Relaxed structures: C6H4N2O

Hydrostatic pressure was applied to C6H4N2O. The atoms and the lattice relaxed at each pressure.

C6H4N2O (P21/c), relaxed in HSE06+D3 (VASP):
{"group": "P2_1/c", "cell": {"a": 7.996, "b": 5.903, "c": 11.48, "beta": 91.18}, "sites": [["C", "4e", 0.0881, 0.2291, 0.3937], ["C", "4e", 0.1874, 0.1126, 0.9575], ["C", "4e", 0.2348, 0.1562, 0.0729], ["C", "4e", 0.2387, 0.5891, 0.4061], ["C", "4e", 0.3287, 0.5004, 0.6335], ["C", "4e", 0.3318, 0.741, 0.4703], ["H", "4e", 0.1987, 0.189, 0.6159], ["H", "4e", 0.2058, 0.6276, 0.3165], ["H", "4e", 0.3746, 0.0248, 0.2216], ["H", "4e", 0.3799, 0.601, 0.9368], ["N", "4e", 0.0063, 0.1, 0.3426], ["N", "4e", 0.3744, 0.6985, 0.5833], ["O", "4e", 0.4579, 0.6543, 0.1426]]}

C6H4N2O (P21/c), relaxed in rVV10 (our DFT code):
{"group": "P2_1/c", "cell": {"a": 7.697, "b": 5.967, "c": 11.459, "beta": 90.13}, "sites": [["C", "4e", 0.0907, 0.2226, 0.3906], ["C", "4e", 0.1873, 0.1163, 0.9555], ["C", "4e", 0.2316, 0.1576, 0.0729], ["C", "4e", 0.2387, 0.5875, 0.4041], ["C", "4e", 0.3224, 0.502, 0.6353], ["C", "4e", 0.329, 0.7431, 0.4696], ["H", "4e", 0.1949, 0.1867, 0.6158], ["H", "4e", 0.2083, 0.6237, 0.3133], ["H", "4e", 0.3657, 0.0206, 0.2248], ["H", "4e", 0.378, 0.5983, 0.9361], ["N", "4e", 0.0111, 0.0898, 0.3383], ["N", "4e", 0.3689, 0.7022, 0.5848], ["O", "4e", 0.4499, 0.6463, 0.1462]]}

C6H4N2O (P21/c), relaxed in r2SCAN+D3(BJ) (our DFT code):
{"group": "P2_1/c", "cell": {"a": 7.686, "b": 5.974, "c": 11.453, "beta": 90.06}, "sites": [["C", "4e", 0.0921, 0.726, 0.1082], ["C", "4e", 0.1878, 0.614, 0.5435], ["C", "4e", 0.232, 0.6554, 0.427], ["C", "4e", 0.2383, 0.0887, 0.0944], ["C", "4e", 0.3224, 0.0032, 0.8652], ["C", "4e", 0.3283, 0.2426, 0.0294], ["H", "4e", 0.1956, 0.6902, 0.8843], ["H", "4e", 0.2074, 0.1256, 0.1844], ["H", "4e", 0.3652, 0.5185, 0.2763], ["H", "4e", 0.3764, 0.0992, 0.5623], ["N", "4e", 0.0136, 0.5944, 0.1602], ["N", "4e", 0.369, 0.2014, 0.9154], ["O", "4e", 0.4501, 0.1508, 0.3553]]}

C6H4N2O (P21/c), relaxed in r2SCAN+D4 (our DFT code):
{"group": "P2_1/c", "cell": {"a": 7.816, "b": 5.952, "c": 11.403, "beta": 90.58}, "sites": [["C", "4e", 0.0901, 0.73, 0.1072], ["C", "4e", 0.187, 0.6119, 0.543], ["C", "4e", 0.2332, 0.6567, 0.4271], ["C", "4e", 0.237, 0.0919, 0.0939], ["C", "4e", 0.3249, 0.5002, 0.3658], ["C", "4e", 0.3283, 0.2437, 0.0293], ["H", "4e", 0.1973, 0.6877, 0.8846], ["H", "4e", 0.2044, 0.1314, 0.1835], ["H", "4e", 0.369, 0.5244, 0.2774], ["H", "4e", 0.3759, 0.0974, 0.5621], ["N", "4e", 0.0103, 0.6001, 0.1587], ["N", "4e", 0.3707, 0.1994, 0.9157], ["O", "4e", 0.4527, 0.1543, 0.356]]}

C6H4N2O (P21/c), at 0.5 GPa, relaxed in HSE06+D3 (VASP):
{"group": "P2_1/c", "cell": {"a": 7.784, "b": 5.903, "c": 11.387, "beta": 90.61}, "sites": [["C", "4e", 0.0903, 0.2243, 0.3921], ["C", "4e", 0.1882, 0.1147, 0.9567], ["C", "4e", 0.2345, 0.1569, 0.0733], ["C", "4e", 0.2389, 0.5881, 0.405], ["C", "4e", 0.3268, 0.5023, 0.6347], ["C", "4e", 0.3306, 0.7425, 0.4701], ["H", "4e", 0.1986, 0.1874, 0.6165], ["H", "4e", 0.2073, 0.6253, 0.3145], ["H", "4e", 0.3721, 0.0217, 0.2237], ["H", "4e", 0.379, 0.5988, 0.9364], ["N", "4e", 0.0098, 0.0927, 0.3404], ["N", "4e", 0.372, 0.7012, 0.5842], ["O", "4e", 0.4539, 0.649, 0.1444]]}

C6H4N2O (P21/c), at 0.5 GPa, relaxed in rVV10 (our DFT code):
{"group": "P2_1/c", "cell": {"a": 7.605, "b": 5.937, "c": 11.333, "beta": 90.81}, "sites": [["C", "4e", 0.0909, 0.7215, 0.1106], ["C", "4e", 0.1872, 0.6167, 0.5451], ["C", "4e", 0.233, 0.6604, 0.4274], ["C", "4e", 0.2368, 0.0901, 0.0964], ["C", "4e", 0.3235, 0.5, 0.3644], ["C", "4e", 0.3268, 0.2463, 0.0304], ["H", "4e", 0.1976, 0.6817, 0.8845], ["H", "4e", 0.2052, 0.128, 0.1876], ["H", "4e", 0.368, 0.5243, 0.2748], ["H", "4e", 0.3753, 0.093, 0.5638], ["N", "4e", 0.0117, 0.5879, 0.1634], ["N", "4e", 0.3681, 0.203, 0.9148], ["O", "4e", 0.4487, 0.1447, 0.3527]]}

C6H4N2O (P21/c), at 0.5 GPa, relaxed in r2SCAN+D3(BJ) (our DFT code):
{"group": "P2_1/c", "cell": {"a": 7.593, "b": 5.941, "c": 11.302, "beta": 91.05}, "sites": [["C", "4e", 0.0921, 0.7249, 0.1092], ["C", "4e", 0.1878, 0.6141, 0.5442], ["C", "4e", 0.2337, 0.6579, 0.4272], ["C", "4e", 0.2361, 0.0918, 0.0952], ["C", "4e", 0.3238, 0.0016, 0.8649], ["C", "4e", 0.326, 0.2464, 0.0295], ["H", "4e", 0.1988, 0.6852, 0.8844], ["H", "4e", 0.2037, 0.1304, 0.1857], ["H", "4e", 0.368, 0.5217, 0.2756], ["H", "4e", 0.3732, 0.0933, 0.5625], ["N", "4e", 0.0138, 0.592, 0.1614], ["N", "4e", 0.3683, 0.2027, 0.915], ["O", "4e", 0.449, 0.1484, 0.3543]]}

C6H4N2O (P21/c), at 0.5 GPa, relaxed in r2SCAN+D4 (our DFT code):
{"group": "P2_1/c", "cell": {"a": 7.64, "b": 5.943, "c": 11.31, "beta": 91.01}, "sites": [["C", "4e", 0.0919, 0.7257, 0.1089], ["C", "4e", 0.1877, 0.6137, 0.5441], ["C", "4e", 0.234, 0.6578, 0.4273], ["C", "4e", 0.236, 0.0919, 0.0951], ["C", "4e", 0.3244, 0.0011, 0.8652], ["C", "4e", 0.326, 0.2461, 0.0296], ["H", "4e", 0.1993, 0.6853, 0.8846], ["H", "4e", 0.2033, 0.1309, 0.1854], ["H", "4e", 0.3688, 0.5225, 0.2761], ["H", "4e", 0.3731, 0.0937, 0.5626], ["N", "4e", 0.0133, 0.5933, 0.1609], ["N", "4e", 0.3686, 0.2021, 0.9153], ["O", "4e", 0.4495, 0.1494, 0.3547]]}

C6H4N2O (P21/c), at 1 GPa, relaxed in HSE06+D3 (VASP):
{"group": "P2_1/c", "cell": {"a": 7.686, "b": 5.881, "c": 11.274, "beta": 90.12}, "sites": [["C", "4e", 0.0903, 0.7224, 0.1088], ["C", "4e", 0.1881, 0.6157, 0.5438], ["C", "4e", 0.235, 0.6592, 0.4267], ["C", "4e", 0.2378, 0.0892, 0.0957], ["C", "4e", 0.3271, 0.0011, 0.8648], ["C", "4e", 0.3292, 0.2444, 0.0301], ["H", "4e", 0.1999, 0.6836, 0.8832], ["H", "4e", 0.2055, 0.1271, 0.1868], ["H", "4e", 0.3731, 0.5237, 0.2755], ["H", "4e", 0.3776, 0.0955, 0.5641], ["N", "4e", 0.0102, 0.5898, 0.161], ["N", "4e", 0.3712, 0.2019, 0.9154], ["O", "4e", 0.4527, 0.1474, 0.3547]]}

C6H4N2O (P21/c), at 1 GPa, relaxed in rVV10 (our DFT code):
{"group": "P2_1/c", "cell": {"a": 7.508, "b": 5.919, "c": 11.249, "beta": 91.38}, "sites": [["C", "4e", 0.0915, 0.7196, 0.1115], ["C", "4e", 0.1874, 0.6175, 0.5457], ["C", "4e", 0.2343, 0.6622, 0.4277], ["C", "4e", 0.2349, 0.0915, 0.0969], ["C", "4e", 0.3243, 0.5007, 0.3643], ["C", "4e", 0.3246, 0.2486, 0.0304], ["H", "4e", 0.2003, 0.6783, 0.8848], ["H", "4e", 0.2023, 0.1302, 0.1883], ["H", "4e", 0.3699, 0.5256, 0.2744], ["H", "4e", 0.3724, 0.0892, 0.5639], ["N", "4e", 0.013, 0.5846, 0.1646], ["N", "4e", 0.3672, 0.2042, 0.9146], ["O", "4e", 0.4473, 0.1424, 0.352]]}

C6H4N2O (P21/c), at 1 GPa, relaxed in r2SCAN+D3(BJ) (our DFT code):
{"group": "P2_1/c", "cell": {"a": 7.501, "b": 5.917, "c": 11.199, "beta": 91.66}, "sites": [["C", "4e", 0.0925, 0.723, 0.1105], ["C", "4e", 0.1879, 0.6148, 0.5451], ["C", "4e", 0.2342, 0.0935, 0.096], ["C", "4e", 0.2351, 0.6599, 0.4276], ["C", "4e", 0.3237, 0.2491, 0.0298], ["C", "4e", 0.3249, 0.0007, 0.8648], ["H", "4e", 0.2006, 0.1332, 0.1868], ["H", "4e", 0.2017, 0.6813, 0.8849], ["H", "4e", 0.3703, 0.0889, 0.5627], ["H", "4e", 0.3703, 0.5235, 0.2753], ["N", "4e", 0.0147, 0.5886, 0.1629], ["N", "4e", 0.3674, 0.204, 0.9149], ["O", "4e", 0.4476, 0.146, 0.3536]]}

C6H4N2O (P21/c), at 1 GPa, relaxed in r2SCAN+D4 (our DFT code):
{"group": "P2_1/c", "cell": {"a": 7.553, "b": 5.915, "c": 11.195, "beta": 91.71}, "sites": [["C", "4e", 0.0921, 0.724, 0.1101], ["C", "4e", 0.1878, 0.6143, 0.5449], ["C", "4e", 0.2342, 0.0938, 0.0959], ["C", "4e", 0.2354, 0.66, 0.4277], ["C", "4e", 0.324, 0.2488, 0.0299], ["C", "4e", 0.3253, 0, 0.8651], ["H", "4e", 0.2004, 0.1338, 0.1866], ["H", "4e", 0.2019, 0.6812, 0.8849], ["H", "4e", 0.3704, 0.0892, 0.5629], ["H", "4e", 0.3708, 0.5245, 0.2757], ["N", "4e", 0.014, 0.5903, 0.1624], ["N", "4e", 0.3678, 0.2033, 0.9151], ["O", "4e", 0.4482, 0.1471, 0.3539]]}

C6H4N2O (P21/c), at 2 GPa, relaxed in HSE06+D3 (VASP):
{"group": "P2_1/c", "cell": {"a": 7.552, "b": 5.84, "c": 11.072, "beta": 91.48}, "sites": [["C", "4e", 0.0902, 0.7201, 0.1107], ["C", "4e", 0.1877, 0.6168, 0.545], ["C", "4e", 0.2339, 0.0926, 0.0968], ["C", "4e", 0.2376, 0.6638, 0.4275], ["C", "4e", 0.3253, 0.2486, 0.0305], ["C", "4e", 0.3292, 0.5022, 0.3649], ["H", "4e", 0.1987, 0.133, 0.1882], ["H", "4e", 0.2053, 0.6754, 0.8842], ["H", "4e", 0.3726, 0.0884, 0.5645], ["H", "4e", 0.3775, 0.5294, 0.2753], ["N", "4e", 0.0106, 0.5862, 0.1635], ["N", "4e", 0.37, 0.2026, 0.9153], ["O", "4e", 0.4508, 0.1451, 0.3536]]}

C6H4N2O (P21/c), at 2 GPa, relaxed in rVV10 (our DFT code):
{"group": "P2_1/c", "cell": {"a": 7.393, "b": 5.888, "c": 11.053, "beta": 92.54}, "sites": [["C", "4e", 0.0923, 0.7167, 0.1134], ["C", "4e", 0.1875, 0.6184, 0.5473], ["C", "4e", 0.2294, 0.0949, 0.0983], ["C", "4e", 0.2392, 0.6658, 0.4291], ["C", "4e", 0.3185, 0.2467, 0.5312], ["C", "4e", 0.3285, 0.5026, 0.3651], ["H", "4e", 0.1924, 0.1358, 0.1897], ["H", "4e", 0.2101, 0.6712, 0.8863], ["H", "4e", 0.3636, 0.0816, 0.5647], ["H", "4e", 0.3778, 0.5294, 0.2753], ["N", "4e", 0.0151, 0.5789, 0.1665], ["N", "4e", 0.3658, 0.2061, 0.9151], ["O", "4e", 0.445, 0.1387, 0.3519]]}

C6H4N2O (P21/c), at 2 GPa, relaxed in r2SCAN+D3(BJ) (our DFT code):
{"group": "P2_1/c", "cell": {"a": 7.415, "b": 5.861, "c": 10.984, "beta": 92.93}, "sites": [["C", "4e", 0.0923, 0.7211, 0.1127], ["C", "4e", 0.1877, 0.6152, 0.5469], ["C", "4e", 0.2297, 0.0981, 0.0975], ["C", "4e", 0.2391, 0.6643, 0.4292], ["C", "4e", 0.3192, 0.2455, 0.5305], ["C", "4e", 0.3287, 0.5024, 0.3656], ["H", "4e", 0.1923, 0.1408, 0.1883], ["H", "4e", 0.2093, 0.673, 0.8866], ["H", "4e", 0.3637, 0.08, 0.5632], ["H", "4e", 0.3773, 0.5294, 0.276], ["N", "4e", 0.0149, 0.5844, 0.1651], ["N", "4e", 0.3667, 0.2056, 0.9152], ["O", "4e", 0.4461, 0.1427, 0.3529]]}

C6H4N2O (P21/c), at 2 GPa, relaxed in r2SCAN+D4 (our DFT code):
{"group": "P2_1/c", "cell": {"a": 7.432, "b": 5.867, "c": 11.0, "beta": 92.88}, "sites": [["C", "4e", 0.0924, 0.7217, 0.1122], ["C", "4e", 0.1878, 0.615, 0.5465], ["C", "4e", 0.2302, 0.0978, 0.0973], ["C", "4e", 0.2388, 0.6637, 0.4289], ["C", "4e", 0.3196, 0.2459, 0.5304], ["C", "4e", 0.3283, 0.5021, 0.3654], ["H", "4e", 0.1931, 0.1403, 0.1881], ["H", "4e", 0.2086, 0.674, 0.8863], ["H", "4e", 0.3641, 0.0808, 0.5632], ["H", "4e", 0.3765, 0.5287, 0.2758], ["N", "4e", 0.0149, 0.5855, 0.1647], ["N", "4e", 0.3667, 0.2054, 0.9152], ["O", "4e", 0.4462, 0.1431, 0.353]]}
